Crystal record: VPtTe4 (P2/m)

The starting structure is that of PtTe2 (P-3m1), with half of the Pt replaced by V in one ordered arrangement.

How was it computed?
PBE+D3(BJ): plane-wave DFT (GPAW), gave the structure

Computing times, on virtual CPUs of a shared server
Method | k-points | One run
PBE+D3(BJ) (GPAW) | 6×9×5 | 2.8 min on 8 CPUs
One run is the wall time to compute the 6-atom cell from scratch, at fixed geometry with those k-points, plus any analysis of its bands, orbitals and charges, which differs between methods.

A machine-learned potential finds that this structure, once disturbed, distorts and gains at least 14 meV per atom. The density of states is a broadened average over interpolated bands, and can be 20% or more from the value at the Fermi level itself. The spins were started parallel, and another order may lie lower.

Where are the atoms?
data_VPtTe4
_symmetry_space_group_name_H-M 'P2/m'
_symmetry_Int_Tables_number 10
_cell_length_a 5.624
_cell_length_b 3.83
_cell_length_c 6.842
_cell_angle_alpha 90
_cell_angle_beta 90.88
_cell_angle_gamma 90
loop_
_atom_site_label
_atom_site_fract_x
_atom_site_fract_y
_atom_site_fract_z
V1 0 0.5 0.5
Te1 0.7404 0.5 0.1672
Te2 0.2738 0 0.3347
Pt1 0 0 0

What does the calculation predict?
Property | PBE+D3(BJ)
Formation energy (eV/atom) | −0.277
Spin moment per atom (μB) | 0.27
Volume per atom (Å³) | 24.56
Density of states at E_F (states/eV per atom) | 0.58

It has no band gap in PBE+D3(BJ), and the states at the Fermi level are mainly V d and Te p.